Relaxed structures: Nb2W3

In Nb2W3, every Nb atom was replaced by Ti or Ta. Each began in the structure of Nb2W3, and the atoms and the lattice relaxed within its symmetry.

Ti2W3 (Fmmm), relaxed in r2SCAN (our DFT code):
{"group": "Fmmm", "cell": {"a": 3.173, "b": 4.511, "c": 22.336}, "sites": [["Ti", "8i", 0, 0, 0.1], ["W", "4b", 0, 0, 0.5], ["W", "8i", 0, 0, 0.2991]]}

Ti2W3 (Fmmm), relaxed in PBE (our DFT code):
{"group": "Fmmm", "cell": {"a": 3.18, "b": 4.532, "c": 22.441}, "sites": [["Ti", "8i", 0, 0, 0.0999], ["W", "4b", 0, 0, 0.5], ["W", "8i", 0, 0, 0.2993]]}

Ti2W3 (Fmmm), relaxed in PBEsol (CP2K):
{"group": "Fmmm", "cell": {"a": 3.144, "b": 4.487, "c": 22.252}, "sites": [["Ti", "8i", 0, 0, 0.0999], ["W", "4b", 0, 0, 0.5], ["W", "8i", 0, 0, 0.2993]]}

Ta2W3 (Fmmm), relaxed in r2SCAN (our DFT code):
{"group": "Fmmm", "cell": {"a": 3.205, "b": 4.579, "c": 22.614}, "sites": [["Ta", "8i", 0, 0, 0.1007], ["W", "4b", 0, 0, 0.5], ["W", "8i", 0, 0, 0.2981]]}

Ta2W3 (Fmmm), relaxed in PBE (our DFT code):
{"group": "Fmmm", "cell": {"a": 3.221, "b": 4.595, "c": 22.74}, "sites": [["Ta", "8i", 0, 0, 0.1007], ["W", "4b", 0, 0, 0.5], ["W", "8i", 0, 0, 0.2981]]}
